Relaxed structures: Mg3Cu2Zn2P4

In Mg3Cu2Zn2P4, one Zn atom in 8 was replaced by Al or Au. All runs used one cell of 44 atoms, in which the atoms and the lattice relaxed.

Mg3Cu2Zn2P4 (P-3m1), relaxed in HISS:
{"group": "P-3m1", "cell": {"a": 3.932, "c": 13.414}, "sites": [["Cu", "2d", "1/3", "2/3", 0.1322], ["Mg", "1a", 0, 0, 0], ["Mg", "2c", 0, 0, 0.2577], ["P", "2d", "1/3", "2/3", 0.3767], ["P", "2d", "1/3", "2/3", 0.8706], ["Zn", "2d", "1/3", "2/3", 0.5655]]}

Mg3Cu2Zn2P4 (P-3m1), relaxed in HSE06:
{"group": "P-3m1", "cell": {"a": 3.944, "c": 13.429}, "sites": [["Cu", "2d", "1/3", "2/3", 0.8676], ["Mg", "1a", 0, 0, 0], ["Mg", "2c", 0, 0, 0.2574], ["P", "2d", "1/3", "2/3", 0.1292], ["P", "2d", "1/3", "2/3", 0.6245], ["Zn", "2d", "1/3", "2/3", 0.4346]]}

Al substituting for Zn in Mg3Cu2Zn2P4 (P-3m1), 1 in 8, relaxed in r2SCAN:
{"group": "P3m1", "cell": {"a": 7.813, "c": 13.657}, "sites": [["Al", "1a", 0, 0, 0.5632], ["Cu", "1a", 0, 0, 0.137], ["Cu", "1c", "2/3", "1/3", 0.8742], ["Cu", "3d", 0.0002, 0.5001, 0.1327], ["Cu", "3d", 0.1664, 0.3329, 0.867], ["Mg", "1b", "1/3", "2/3", 0.2552], ["Mg", "1b", "1/3", "2/3", 0.7466], ["Mg", "1b", "1/3", "2/3", 0.9999], ["Mg", "3d", 0.3281, 0.1641, 0.0013], ["Mg", "3d", 0.3375, 0.1688, 0.256], ["Mg", "3d", 0.3412, 0.1706, 0.746], ["P", "1a", 0, 0, 0.3841], ["P", "1a", 0, 0, 0.8697], ["P", "1c", "2/3", "1/3", 0.1278], ["P", "1c", "2/3", "1/3", 0.6237], ["P", "3d", 0.0004, 0.5002, 0.8704], ["P", "3d", 0.1655, 0.331, 0.621], ["P", "3d", 0.1664, 0.3327, 0.1305], ["P", "3d", 0.501, 0.0021, 0.3755], ["Zn", "1c", "2/3", "1/3", 0.4364], ["Zn", "3d", 0.17, 0.3399, 0.4318], ["Zn", "3d", 0.5018, 0.0036, 0.5619]]}

Al substituting for Zn in Mg3Cu2Zn2P4 (P-3m1), 1 in 8, relaxed in PBEsol:
{"group": "P3m1", "cell": {"a": 7.788, "c": 13.553}, "sites": [["Al", "1a", 0, 0, 0.5635], ["Cu", "1a", 0, 0, 0.1361], ["Cu", "1c", "2/3", "1/3", 0.8737], ["Cu", "3d", 0.0001, 0.5, 0.1339], ["Cu", "3d", 0.1665, 0.333, 0.8669], ["Mg", "1b", "1/3", "2/3", 0.0001], ["Mg", "1b", "1/3", "2/3", 0.2565], ["Mg", "1b", "1/3", "2/3", 0.7454], ["Mg", "3d", 0.3292, 0.1646, 0.001], ["Mg", "3d", 0.3354, 0.1677, 0.2569], ["Mg", "3d", 0.3407, 0.1704, 0.745], ["P", "1a", 0, 0, 0.3827], ["P", "1a", 0, 0, 0.8691], ["P", "1c", "2/3", "1/3", 0.1275], ["P", "1c", "2/3", "1/3", 0.624], ["P", "3d", 0.0005, 0.5002, 0.8707], ["P", "3d", 0.1662, 0.3325, 0.622], ["P", "3d", 0.1664, 0.3329, 0.1302], ["P", "3d", 0.501, 0.002, 0.3745], ["Zn", "1c", "2/3", "1/3", 0.4365], ["Zn", "3d", 0.17, 0.3399, 0.4328], ["Zn", "3d", 0.5018, 0.0037, 0.5611]]}

Al substituting for Zn in Mg3Cu2Zn2P4 (P-3m1), 1 in 8, relaxed in HISS:
{"group": "P3m1", "cell": {"a": 7.851, "c": 13.589}, "sites": [["Al", "1a", 0, 0, 0.5641], ["Cu", "1a", 0, 0, 0.1411], ["Cu", "1c", "2/3", "1/3", 0.8818], ["Cu", "3d", 0.0004, 0.5002, 0.1296], ["Cu", "3d", 0.1664, 0.3327, 0.8662], ["Mg", "1b", "1/3", "2/3", 0.2533], ["Mg", "1b", "1/3", "2/3", 0.747], ["Mg", "1b", "1/3", "2/3", 0.9981], ["Mg", "3d", 0.3217, 0.1608, 0.0018], ["Mg", "3d", 0.3419, 0.171, 0.2554], ["Mg", "3d", 0.3456, 0.1728, 0.7472], ["P", "1a", 0, 0, 0.3846], ["P", "1a", 0, 0, 0.8701], ["P", "1c", "2/3", "1/3", 0.1273], ["P", "1c", "2/3", "1/3", 0.6233], ["P", "3d", 0.0003, 0.5002, 0.8704], ["P", "3d", 0.1648, 0.3296, 0.6208], ["P", "3d", 0.1663, 0.3326, 0.1304], ["P", "3d", 0.501, 0.002, 0.3758], ["Zn", "1c", "2/3", "1/3", 0.4357], ["Zn", "3d", 0.1696, 0.3391, 0.4304], ["Zn", "3d", 0.5013, 0.0026, 0.5632]]}

Au substituting for Zn in Mg3Cu2Zn2P4 (P-3m1), 1 in 8, relaxed in r2SCAN:
{"group": "P3m1", "cell": {"a": 7.817, "c": 13.525}, "sites": [["Au", "1a", 0, 0, 0.5555], ["Cu", "1a", 0, 0, 0.1638], ["Cu", "1c", "2/3", "1/3", 0.8718], ["Cu", "3d", 0.0006, 0.5003, 0.1249], ["Cu", "3d", 0.1666, 0.3332, 0.8555], ["Mg", "1b", "1/3", "2/3", 0.2583], ["Mg", "1b", "1/3", "2/3", 0.737], ["Mg", "1b", "1/3", "2/3", 0.9952], ["Mg", "3d", 0.3148, 0.1574, 0.0006], ["Mg", "3d", 0.3365, 0.1682, 0.7362], ["Mg", "3d", 0.3543, 0.1772, 0.2632], ["P", "1a", 0, 0, 0.3553], ["P", "1a", 0, 0, 0.8718], ["P", "1c", "2/3", "1/3", 0.1328], ["P", "1c", "2/3", "1/3", 0.6231], ["P", "3d", 0.0033, 0.5017, 0.382], ["P", "3d", 0.1664, 0.3328, 0.1286], ["P", "3d", 0.1691, 0.3382, 0.63], ["P", "3d", 0.5005, 0.0011, 0.8733], ["Zn", "1c", "2/3", "1/3", 0.4399], ["Zn", "3d", 0.0069, 0.5035, 0.5675], ["Zn", "3d", 0.1605, 0.321, 0.4367]]}

Au substituting for Zn in Mg3Cu2Zn2P4 (P-3m1), 1 in 8, relaxed in PBEsol:
{"group": "P3m1", "cell": {"a": 7.795, "c": 13.359}, "sites": [["Au", "1a", 0, 0, 0.5596], ["Cu", "1a", 0, 0, 0.1672], ["Cu", "1c", "2/3", "1/3", 0.8829], ["Cu", "3d", 0.0003, 0.5001, 0.119], ["Cu", "3d", 0.1662, 0.3324, 0.8447], ["Mg", "1b", "1/3", "2/3", 0.2566], ["Mg", "1b", "1/3", "2/3", 0.7363], ["Mg", "1b", "1/3", "2/3", 0.993], ["Mg", "3d", 0.3051, 0.1525, 0.0004], ["Mg", "3d", 0.35, 0.175, 0.7391], ["Mg", "3d", 0.3573, 0.1787, 0.2622], ["P", "1a", 0, 0, 0.3567], ["P", "1a", 0, 0, 0.8709], ["P", "1c", "2/3", "1/3", 0.1318], ["P", "1c", "2/3", "1/3", 0.6218], ["P", "3d", 0.0001, 0.5, 0.8759], ["P", "3d", 0.0054, 0.5027, 0.383], ["P", "3d", 0.1663, 0.3326, 0.1299], ["P", "3d", 0.168, 0.3359, 0.6345], ["Zn", "1c", "2/3", "1/3", 0.4383], ["Zn", "3d", 0.0099, 0.505, 0.5683], ["Zn", "3d", 0.1597, 0.3195, 0.4379]]}

Au substituting for Zn in Mg3Cu2Zn2P4 (P-3m1), 1 in 8, relaxed in HISS:
{"group": "P3m1", "cell": {"a": 7.86, "c": 13.343}, "sites": [["Au", "1a", 0, 0, 0.563], ["Cu", "1a", 0, 0, 0.1714], ["Cu", "1c", "2/3", "1/3", 0.8996], ["Cu", "3d", 0.1665, 0.333, 0.8416], ["Cu", "3d", 0.5005, 0.001, 0.1103], ["Mg", "1b", "1/3", "2/3", 0.2526], ["Mg", "1b", "1/3", "2/3", 0.7345], ["Mg", "1b", "1/3", "2/3", 0.9889], ["Mg", "3d", 0.2939, 0.1469, 0.0016], ["Mg", "3d", 0.3536, 0.1768, 0.7416], ["Mg", "3d", 0.3581, 0.1791, 0.2611], ["P", "1a", 0, 0, 0.361], ["P", "1a", 0, 0, 0.8716], ["P", "1c", "2/3", "1/3", 0.1345], ["P", "1c", "2/3", "1/3", 0.6242], ["P", "3d", 0.0035, 0.5018, 0.383], ["P", "3d", 0.1664, 0.3329, 0.1296], ["P", "3d", 0.1685, 0.337, 0.6347], ["P", "3d", 0.5002, 0.0004, 0.8774], ["Zn", "1c", "2/3", "1/3", 0.4392], ["Zn", "3d", 0.0098, 0.5049, 0.5695], ["Zn", "3d", 0.1607, 0.3214, 0.4361]]}
